Relaxed structures: Mn3Co2Pt5

Shear strain was applied to Mn3Co2Pt5 between [001] and [010]. The strain is the decrease of the right angle between them, in hundredths of a radian. Indices refer to the conventional cell of the ordered crystal (P2/m). On the tetragonal axes of the simpler crystal in which Mn and Co aren't told apart, [001] is of the type <302> and [010] is of the type <100>. Only the atoms relaxed in the strained cells.

Mn3Co2Pt5 (P2/m), +1.12% shear strain between [001] and [010], spin-polarized, relaxed in PBE (VASP):
{"group": "P-1", "cell": {"a": 2.796, "b": 4.612, "c": 11.111, "alpha": 85.31, "beta": 89.36, "gamma": 89.95}, "sites": [["Co", "2i", 0.0001, 0.3883, 0.301], ["Mn", "1b", 0, 0, 0.5], ["Mn", "2i", 0.0006, 0.2368, 0.8928], ["Pt", "1h", 0.5, 0.5, 0.5], ["Pt", "2i", 0.4994, 0.271, 0.0978], ["Pt", "2i", 0.4997, 0.8919, 0.3015]]}

Mn3Co2Pt5 (P2/m), +2.25% shear strain between [001] and [010], spin-polarized, relaxed in PBE (VASP):
{"group": "P-1", "cell": {"a": 2.796, "b": 4.612, "c": 11.111, "alpha": 85.31, "beta": 88.71, "gamma": 89.89}, "sites": [["Co", "2i", 0.0002, 0.3882, 0.301], ["Mn", "1b", 0, 0, 0.5], ["Mn", "2i", 0.0012, 0.2371, 0.8928], ["Pt", "1h", 0.5, 0.5, 0.5], ["Pt", "2i", 0.4988, 0.2708, 0.0977], ["Pt", "2i", 0.4993, 0.8918, 0.3015]]}

Mn3Co2Pt5 (P2/m), +3.38% shear strain between [001] and [010], spin-polarized, relaxed in PBE (VASP):
{"group": "P-1", "cell": {"a": 2.796, "b": 4.612, "c": 11.112, "alpha": 85.31, "beta": 88.06, "gamma": 89.84}, "sites": [["Co", "2i", 0.0004, 0.3881, 0.301], ["Mn", "1b", 0, 0, 0.5], ["Mn", "2i", 0.0019, 0.2375, 0.8928], ["Pt", "1h", 0.5, 0.5, 0.5], ["Pt", "2i", 0.4981, 0.2703, 0.0977], ["Pt", "2i", 0.499, 0.8917, 0.3015]]}
